Relaxed structures: TiMoSi2

Films of TiMoSi2 with (100) faces were cut to different thicknesses. Each has the bulk's composition, and bare surfaces. Indices refer to the conventional cell of the ordered crystal (Pmn21). The in-plane lattice was held at the bulk's, and all atoms relaxed.

The (100) surface of TiMoSi2 (Pmn21), 4.0 Å film, relaxed in PBE (Quantum ESPRESSO):
8
Lattice="6.0638 0 0 0 4.8539 0 0 0 14.9819" pbc="T T F"
Si 4.227 2.973 6.34
Si 1.317 4.323 6.433
Ti 0.544 1.856 6.735
Mo 3.567 0.555 6.791
Mo 2.497 2.982 8.191
Ti 5.52 4.283 8.246
Si 4.747 1.896 8.549
Si 1.837 0.546 8.642

The (100) surface of TiMoSi2 (Pmn21), 5.9 Å film, relaxed in PBE (Quantum ESPRESSO):
12
Lattice="6.0638 0 0 0 4.8539 0 0 0 16.9637" pbc="T T F"
Si 4.151 3.109 6.404
Si 1.394 4.168 6.417
Ti 0.512 1.792 6.72
Mo 3.533 0.623 6.884
Si 1.71 0.53 8.482
Si 4.83 1.934 8.482
Mo 2.486 2.957 8.482
Ti 5.491 4.32 8.482
Mo 3.533 0.623 10.08
Ti 0.512 1.792 10.243
Si 1.394 4.168 10.546
Si 4.151 3.109 10.559

The (100) surface of TiMoSi2 (Pmn21), 7.9 Å film, relaxed in PBE (Quantum ESPRESSO):
16
Lattice="6.0638 0 0 0 4.8539 0 0 0 18.9456" pbc="T T F"
Si 4.023 3.071 6.474
Si 1.463 4.099 6.502
Ti 0.44 1.755 6.649
Mo 3.554 0.62 6.961
Si 1.71 0.689 8.502
Si 4.89 1.866 8.524
Ti 5.559 4.26 8.45
Mo 2.549 3.054 8.695
Mo 3.515 0.628 10.251
Si 4.353 3.116 10.443
Si 1.174 4.293 10.422
Ti 0.505 1.833 10.495
Mo 2.51 3.047 11.984
Ti 5.624 4.182 12.297
Si 4.601 1.672 12.443
Si 2.041 0.644 12.471
